Relaxed structures: Mg3PtGa3Ge2

Films of Mg3PtGa3Ge2 with (10-10) faces were cut to different thicknesses. Each has the bulk's composition, and bare surfaces. Indices refer to the conventional cell of the ordered crystal (P-62m). The in-plane lattice was held at the bulk's, and all atoms relaxed.

Mg3PtGa3Ge2 (P-62m), relaxed in r2SCAN+D3(BJ):
{"group": "P-62m", "cell": {"a": 6.709, "c": 3.984}, "sites": [["Ga", "3g", 0, 0.2474, 0.5], ["Ge", "2d", "1/3", "2/3", 0.5], ["Mg", "3f", 0, 0.5985, 0], ["Pt", "1a", 0, 0, 0]]}

The (10-10) surface of Mg3PtGa3Ge2 (P-62m), 5.8 Å film, relaxed in r2SCAN:
9
Lattice="4.0108 0 0 0 6.7533 0 0 0 17.6853" pbc="T T F"
Ge 2.005 6.741 6.609
Mg 0 4.916 6.713
Ga 2.005 2.373 7.461
Mg 0 0.572 8.843
Pt 0 3.311 8.843
Ga 2.005 5.201 8.843
Ga 2.005 2.373 10.224
Mg 0 4.916 10.973
Ge 2.005 6.741 11.076

The (10-10) surface of Mg3PtGa3Ge2 (P-62m), 5.8 Å film, relaxed in PBEsol:
9
Lattice="3.9981 0 0 0 6.7506 0 0 0 17.6853" pbc="T T F"
Ge 1.999 6.747 6.604
Mg 0 4.881 6.691
Ga 1.999 2.396 7.445
Mg 0 0.58 8.843
Pt 0 3.315 8.843
Ga 1.999 5.185 8.843
Ga 1.999 2.396 10.24
Mg 0 4.881 10.994
Ge 1.999 6.747 11.081

The (10-10) surface of Mg3PtGa3Ge2 (P-62m), 5.8 Å film, relaxed in r2SCAN+D3(BJ):
9
Lattice="3.9834 0 0 0 6.7088 0 0 0 17.6853" pbc="T T F"
Ge 1.992 6.699 6.61
Mg 0 4.868 6.696
Ga 1.992 2.366 7.451
Mg 0 0.565 8.843
Pt 0 3.296 8.843
Ga 1.992 5.17 8.843
Ga 1.992 2.366 10.235
Mg 0 4.868 10.989
Ge 1.992 6.699 11.075

The (10-10) surface of Mg3PtGa3Ge2 (P-62m), 11.7 Å film, relaxed in r2SCAN:
18
Lattice="4.0108 0 0 0 6.7533 0 0 0 23.5315" pbc="T T F"
Mg 0 4.975 6.673
Ge 2.005 6.729 6.762
Ga 2.005 2.378 7.48
Pt 0 3.354 8.741
Mg 0 0.617 8.823
Ga 2.005 5.11 8.835
Ga 2.005 2.547 10.246
Ge 2.005 6.745 10.864
Mg 0 4.688 11.104
Mg 0 1.311 12.427
Ge 2.005 3.368 12.668
Ga 2.005 5.924 13.286
Ga 2.005 1.734 14.696
Mg 0 3.994 14.708
Pt 0 6.731 14.791
Ga 2.005 5.754 16.052
Ge 2.005 3.352 16.77
Mg 0 1.598 16.859

The (10-10) surface of Mg3PtGa3Ge2 (P-62m), 11.7 Å film, relaxed in PBEsol:
18
Lattice="3.9981 0 0 0 6.7506 0 0 0 23.5315" pbc="T T F"
Mg 0 4.917 6.646
Ge 1.999 6.729 6.76
Ga 1.999 2.44 7.406
Mg 0 0.624 8.815
Pt 0 3.354 8.77
Ga 1.999 5.106 8.833
Ga 1.999 2.535 10.236
Ge 1.999 6.733 10.865
Mg 0 4.69 11.132
Mg 0 1.315 12.4
Ge 1.999 3.358 12.667
Ga 1.999 5.91 13.295
Ga 1.999 1.731 14.699
Mg 0 3.999 14.717
Pt 0 6.73 14.761
Ga 1.999 5.815 16.126
Ge 1.999 3.353 16.772
Mg 0 1.542 16.885

The (10-10) surface of Mg3PtGa3Ge2 (P-62m), 11.7 Å film, relaxed in r2SCAN+D3(BJ):
18
Lattice="3.9834 0 0 0 6.7088 0 0 0 23.5315" pbc="T T F"
Mg 0 4.924 6.677
Ge 1.992 6.685 6.766
Ga 1.992 2.37 7.476
Mg 0 0.605 8.837
Pt 0 3.334 8.763
Ga 1.992 5.085 8.849
Ga 1.992 2.525 10.254
Ge 1.992 6.704 10.867
Mg 0 4.666 11.121
Mg 0 1.312 12.41
Ge 1.992 3.349 12.664
Ga 1.992 5.88 13.277
Ga 1.992 1.731 14.683
Mg 0 3.96 14.694
Pt 0 6.689 14.768
Ga 1.992 5.725 16.055
Ge 1.992 3.33 16.765
Mg 0 1.569 16.855

The (10-10) surface of Mg3PtGa3Ge2 (P-62m), 17.5 Å film, relaxed in r2SCAN:
27
Lattice="4.0108 0 0 0 6.7533 0 0 0 29.3777" pbc="T T F"
Mg 0 4.975 6.673
Ge 2.005 6.728 6.732
Ga 2.005 2.379 7.477
Mg 0 0.61 8.802
Pt 0 3.356 8.764
Ga 2.005 5.109 8.815
Ga 2.005 2.526 10.255
Ge 2.005 6.745 10.822
Mg 0 4.718 11.121
Mg 0 1.331 12.355
Ge 2.005 3.385 12.709
Ga 2.005 5.924 13.245
Ga 2.005 1.667 14.689
Mg 0 4.062 14.689
Pt 0 6.751 14.689
Ga 2.005 5.924 16.133
Ge 2.005 3.385 16.669
Mg 0 1.331 17.023
Mg 0 4.718 18.256
Ge 2.005 6.745 18.556
Ga 2.005 2.526 19.123
Mg 0 0.61 20.576
Pt 0 3.356 20.614
Ga 2.005 5.109 20.563
Ga 2.005 2.379 21.901
Ge 2.005 6.728 22.645
Mg 0 4.975 22.705

The (10-10) surface of Mg3PtGa3Ge2 (P-62m), 17.5 Å film, relaxed in PBEsol:
27
Lattice="3.9981 0 0 0 6.7506 0 0 0 29.3777" pbc="T T F"
Mg 0 4.903 6.642
Ge 1.999 6.725 6.731
Ga 1.999 2.451 7.386
Mg 0 0.619 8.778
Pt 0 3.352 8.798
Ga 1.999 5.094 8.81
Ga 1.999 2.513 10.232
Ge 1.999 6.74 10.817
Mg 0 4.725 11.133
Mg 0 1.336 12.341
Ge 1.999 3.381 12.705
Ga 1.999 5.925 13.246
Pt 0 0.002 14.689
Ga 1.999 1.672 14.689
Mg 0 4.055 14.689
Ga 1.999 5.925 16.132
Ge 1.999 3.381 16.673
Mg 0 1.336 17.037
Mg 0 4.725 18.245
Ge 1.999 6.74 18.561
Ga 1.999 2.513 19.146
Mg 0 0.619 20.6
Pt 0 3.352 20.58
Ga 1.999 5.094 20.568
Ga 1.999 2.451 21.992
Ge 1.999 6.725 22.647
Mg 0 4.903 22.736

The (10-10) surface of Mg3PtGa3Ge2 (P-62m), 17.5 Å film, relaxed in r2SCAN+D3(BJ):
27
Lattice="3.9834 0 0 0 6.7088 0 0 0 29.3777" pbc="T T F"
Mg 0 4.921 6.693
Ge 1.992 6.685 6.756
Ga 1.992 2.378 7.487
Mg 0 0.6 8.835
Pt 0 3.336 8.806
Ga 1.992 5.083 8.846
Ga 1.992 2.508 10.279
Ge 1.992 6.703 10.842
Mg 0 4.694 11.157
Mg 0 1.328 12.362
Ge 1.992 3.36 12.719
Ga 1.992 5.88 13.248
Ga 1.992 1.662 14.689
Mg 0 4.021 14.689
Pt 0 6.705 14.689
Ga 1.992 5.88 16.129
Ge 1.992 3.36 16.658
Mg 0 1.328 17.016
Mg 0 4.694 18.22
Ge 1.992 6.703 18.536
Ga 1.992 2.508 19.098
Mg 0 0.6 20.543
Ga 1.992 5.083 20.532
Pt 0 3.336 20.572
Ga 1.992 2.378 21.891
Ge 1.992 6.685 22.622
Mg 0 4.921 22.684
